Computed properties of Pb3Si2C (I-4m2)

Pb3Si2C was modelled from Ge3Si2C (I-4m2; itself made from Ge by substitution) by replacing Ge by Pb.

The geometry is from LDA (our DFT code, 420 eV cutoff) under symmetry constraints. Values from the machine-learned potential SevenNet-l3i5, r2SCAN (our DFT code) and PW91 (GPAW) follow a separate relaxation.

Computing times, on virtual CPUs of a shared Intel Xeon (Granite Rapids) server
Method | k-points | One run
LDA (our DFT code) | 9×9×9 | 98 s on 1 CPU
PW91 (GPAW) | 9×9×9 | not given
r2SCAN (our DFT code) | 9×9×9 | 2.5 min on 1 CPU
SevenNet-l3i5 | n/a | under 1 s on 1 CPU
One run is the wall time to compute the 6-atom cell from scratch, at fixed geometry with those k-points, plus any analysis of its bands, orbitals and charges, which differs between methods.

The density of states is a broadened average over interpolated bands, and can be 20% or more from the value at the Fermi level itself. The formation energy's elemental references include diamond-cubic C.

Property | Method and value
Formation energy (eV/atom) | LDA gives 0.912, SevenNet-l3i5 gives 0.929, PW91 gives 0.854
Volume per atom (Å³) | LDA gives 24.98, SevenNet-l3i5 gives 27.26, r2SCAN gives 26.03, PW91 gives 26.71
Bulk modulus (GPa) | LDA gives 61, SevenNet-l3i5 gives 62
Density of states at E_F (states/eV per atom) | LDA gives 0.23, r2SCAN gives 0.19, PW91 gives 0.25
Shear modulus (GPa) | LDA gives 27, SevenNet-l3i5 gives 17
Debye temperature from elasticity (K) | LDA gives 213, SevenNet-l3i5 gives 175
Highest phonon at Γ (cm⁻¹) | LDA gives 427, SevenNet-l3i5 gives 385

It has no band gap in LDA, and the states at the Fermi level are mainly Si p and Pb p.

At 0 K, LDA finds no imaginary vibration at the zone centre. In LDA it is unstable against its elements.

The crystal is tetragonal, I-4m2 (No. 119), with a = 4.118 Å, c = 17.679 Å. Its sites are C 2a (0, 0, 0); Si 4e (0, 0, 0.3406); Pb 4f (0, 1/2, 0.0676), 2d (1/2, 0, 1/4).